Crystal record: ScC3O6H3 (R3m)

The starting structure is that of YC3O6H3 (R3m), with Y replaced by Sc.

r2SCAN: meta-GGA DFT (VASP), gave the structure
PBEsol: plane-wave DFT (VASP), relaxed for itself
WC: plane-wave DFT with the Wu-Cohen GGA (GPAW), at the r2SCAN geometry

Computing times, on virtual CPUs of a shared Intel Xeon server
Method | k-points | One run
r2SCAN (VASP) | 7×7×7 | not given
r2SCAN (GPAW) | 7×7×7 | 9.2 min on 8 CPUs
PBEsol (VASP) | 7×7×7 | not given
WC (GPAW) | 7×7×7 | 7 min on 2 CPUs
SCAN (VASP) | 7×7×7 | not given
One run is the wall time to compute the 13-atom cell from scratch, at fixed geometry with those k-points, plus any analysis of its bands, orbitals and charges, which differs between methods.

A machine-learned potential finds that this structure, once disturbed, distorts and gains at least 50 meV per atom. The formation energy's elemental references include diamond-cubic C.

The crystal is trigonal (R3m). Its primitive cell in POSCAR format:
ScC3O6H3
1.0
5.0159 2.8959 1.2836
-5.0159 2.8959 1.2836
0 -5.7918 1.2836
H C O Sc
3 3 6 1
Direct
0.359 0.8391 0.359
0.359 0.359 0.8391
0.8391 0.359 0.359
0.1469 0.6129 0.6129
0.6129 0.6129 0.1469
0.6129 0.1469 0.6129
0.3487 0.5993 0.5993
0.8978 0.8978 0.2788
0.8978 0.2788 0.8978
0.2788 0.8978 0.8978
0.5993 0.5993 0.3487
0.5993 0.3487 0.5993
0.9943 0.9943 0.9943

Band gap (eV): r2SCAN gives 4.02, PBEsol gives 3.43, WC gives 3.52
Formation energy (eV/atom): r2SCAN gives −1.457, PBEsol gives −1.402
Volume per atom (Å³): r2SCAN gives 8.61, PBEsol gives 8.49
Harmonic-mean electron mass (m_e): r2SCAN gives 1.204, PBEsol gives 1.147

In r2SCAN the gap is direct; the valence edge is mainly O p. The machine-learned potential SevenNet-0 has no result, as its cell changes shape by over a third as it relaxes.